Relaxed structures: CoNiCu2

One point defect at a time was put into CoNiCu2: Ni vacancy; Cu-on-Ni antisite. The perfect cell has 36 atoms. Its lattice was held, and the atoms relaxed.

A neutral Ni vacancy in CoNiCu2 (R3m), 36-atom cell, spin-polarized, relaxed in PBEsol:
35
Lattice="-7.4313 0 0 -3.7157 6.4357 0 1.2386 -0.7151 -8.1599" pbc="T T T"
Co -2.477 1.438 -8.154
Co -0.003 1.43 -8.152
Co -6.194 3.578 -8.152
Co -7.438 5.716 -8.154
Co -4.949 5.718 -8.152
Co -4.951 1.428 -8.147
Co -3.686 3.592 -8.128
Co -1.265 3.591 -8.132
Co -2.477 5.687 -8.128
Ni -4.963 -0.012 -6.212
Ni -2.477 0 -6.211
Ni 0.007 -0.01 -6.212
Ni -6.194 2.146 -6.203
Ni -3.71 2.158 -6.212
Ni -1.244 2.158 -6.212
Ni -7.445 4.289 -6.212
Ni -4.942 4.289 -6.212
Cu -6.193 0.71 -4.155
Cu -3.717 0.716 -4.159
Cu -1.237 0.716 -4.155
Cu -4.95 2.864 -4.155
Cu -2.477 2.875 -4.185
Cu -8.682 4.998 -4.185
Cu -6.193 5.004 -4.155
Cu -3.704 4.999 -4.183
Cu -7.436 2.863 -4.145
Cu -7.43 1.426 -2.053
Cu -4.954 1.43 -2.068
Cu -2.478 1.43 -2.075
Cu -8.675 3.579 -2.068
Cu -6.188 3.576 -2.053
Cu -3.713 3.576 -2.08
Cu -9.908 5.718 -2.08
Cu -7.431 5.721 -2.075
Cu -4.954 5.72 -2.072

A neutral Cu-on-Ni antisite in CoNiCu2 (R3m), 36-atom cell, spin-polarized, relaxed in PBEsol:
36
Lattice="-7.4313 0 0 -3.7157 6.4357 0 1.2386 -0.7151 -8.1599" pbc="T T T"
Co -2.478 1.432 -8.158
Co -7.433 5.72 -8.158
Co -4.953 5.72 -8.155
Ni -4.949 0.01 -6.209
Ni -2.477 0 -6.207
Ni -0.005 0.01 -6.208
Ni -6.193 2.145 -6.21
Ni -3.721 2.136 -6.209
Ni -1.232 2.136 -6.21
Ni -7.42 4.29 -6.21
Ni -4.965 4.29 -6.208
Cu -2.477 4.29 -6.164
Cu -6.192 0.715 -4.155
Cu -1.239 0.715 -4.152
Cu -7.431 2.86 -4.153
Cu -4.954 2.86 -4.155
Cu -6.193 5.006 -4.152
Cu -3.715 0.715 -4.149
Cu -2.477 2.853 -4.142
Cu -8.663 5.009 -4.142
Cu -3.721 5.009 -4.143
Cu -7.431 1.431 -2.072
Cu -4.954 1.43 -2.071
Cu -2.478 1.429 -2.066
Cu -8.669 3.575 -2.069
Cu -6.193 3.575 -2.072
Cu -3.717 3.574 -2.074
Cu -9.907 5.723 -2.074
Cu -7.43 5.722 -2.066
Cu -4.957 5.722 -2.073
Co -0.001 0.002 -0.015
Co -6.193 2.145 -0.001
Co -1.238 2.145 0
Co -7.431 4.29 0
Co -4.956 4.29 -0.015
Co -2.476 4.29 -0.016
